Crystal record: VHfTaC3 (I4mm)

This crystal was derived from VTiTaC3 (I4mm; itself made from TaC by substitution) by replacing Ti by Hf.

How was it computed?
Structure relaxed by PBEsol in a DFT program. Relaxed separately: the machine-learned potential PET-OMAD-S.

Computing times, on virtual CPUs of a shared Intel Xeon (Granite Rapids) server
Method | k-points | One run
PBEsol | 12×12×12 | 1.9 min on 1 CPU
r2SCAN | 12×12×12 | 2.5 min on 1 CPU
PET-OMAD-S | n/a | under 1 s on 1 CPU
One run is the wall time to compute the 6-atom cell from scratch, at fixed geometry with those k-points, plus any analysis of its bands, orbitals and charges, which differs between methods.

The formation energy's elemental references include diamond-cubic C. The plasma energy is the unscreened one, from the bands' slopes on the Fermi surface, which was sampled on a fine grid of its own, and not on the k-mesh. It is not the plasmon's energy, which is shifted by transitions between bands. Among metals that have been measured, Drude fits to optical data mostly come within 10% of such values for simple and noble metals. They are up to about 40% lower for transition metals and their compounds, and lower still for strongly correlated ones. The mean over directions is a root mean square. Spin-orbit coupling can matter with Hf and Ta: in tests on metals with 5d elements, it lowered the plasma energy by 5% typically and 17% at most. The product ρλ of resistivity and mean free path follows from the Fermi surface alone, which was sampled on a fine grid of its own, and not on the k-mesh. It assumes one mean free path λ for all electrons, and gives neither ρ nor λ by itself. The smaller it is, the less resistivity a thin film's or wire's surfaces add. As a guide to real films it is rough: among metals that have been measured, fits to resistivity against thickness match it for some, and are larger for most, at times tenfold. The mean over directions is a harmonic one. Spin-orbit coupling can matter with Hf and Ta: in tests on W and Pt, it raised ρλ by 10 to 25%.

Where are the atoms?
data_VHfTaC3
_symmetry_space_group_name_H-M 'I4mm'
_symmetry_Int_Tables_number 107
_cell_length_a 3.126
_cell_length_b 3.126
_cell_length_c 13.163
_cell_angle_alpha 90
_cell_angle_beta 90
_cell_angle_gamma 90
loop_
_atom_site_label
_atom_site_fract_x
_atom_site_fract_y
_atom_site_fract_z
C1 0 0 0.1724
C2 0 0 0.8308
C3 0 0 0.4969
Hf1 0 0 0.9968
V1 0 0 0.3333
Ta1 0 0 0.6697

What is known of its stability?
At 0 K, PBEsol finds an imaginary vibration in a supercell of 162 atoms, which may only come from too few k-points.

What does the calculation predict?
Property | Method and value
Formation energy (eV/atom) | PBEsol gives −0.652, PET-OMAD-S gives −0.684
Volume per atom (Å³) | PBEsol gives 10.72, PET-OMAD-S gives 10.73
Drude plasma energy (mean over directions), in eV | PBEsol gives 5.28
Resistivity times mean free path, ρλ (mean over directions), in 10⁻¹⁶ Ω m² | PBEsol gives 9.14

It has no band gap in PBEsol, and the states at the Fermi level are mainly V d and C p.